Relaxed structures: Ag3CuCl2Br2

Hydrostatic pressure was applied to Ag3CuCl2Br2. The atoms and the lattice relaxed at each pressure.

Ag3CuCl2Br2 (R-3m), at 1 GPa, relaxed in PBE (Quantum ESPRESSO):
{"group": "R-3m", "cell": {"a": 3.902, "c": 39.202}, "sites": [["Ag", "3a", 0, 0, 0], ["Ag", "6c", 0, 0, 0.2427], ["Br", "6c", 0, 0, 0.3789], ["Cl", "6c", 0, 0, 0.1334], ["Cu", "3b", 0, 0, 0.5]]}

Ag3CuCl2Br2 (R-3m), at 2 GPa, relaxed in PBE (Quantum ESPRESSO):
{"group": "R-3m", "cell": {"a": 3.872, "c": 39.019}, "sites": [["Ag", "3a", 0, 0, 0], ["Ag", "6c", 0, 0, 0.2426], ["Br", "6c", 0, 0, 0.3789], ["Cl", "6c", 0, 0, 0.1334], ["Cu", "3b", 0, 0, 0.5]]}

Ag3CuCl2Br2 (R-3m), at 3 GPa, relaxed in PBE (Quantum ESPRESSO):
{"group": "R-3m", "cell": {"a": 3.848, "c": 38.894}, "sites": [["Ag", "3a", 0, 0, 0], ["Ag", "6c", 0, 0, 0.2425], ["Br", "6c", 0, 0, 0.379], ["Cl", "6c", 0, 0, 0.1334], ["Cu", "3b", 0, 0, 0.5]]}

Ag3CuCl2Br2 (R-3m), at 4 GPa, relaxed in PBE (Quantum ESPRESSO):
{"group": "R-3m", "cell": {"a": 3.819, "c": 38.759}, "sites": [["Ag", "3a", 0, 0, 0], ["Ag", "6c", 0, 0, 0.2425], ["Br", "6c", 0, 0, 0.379], ["Cl", "6c", 0, 0, 0.1335], ["Cu", "3b", 0, 0, 0.5]]}
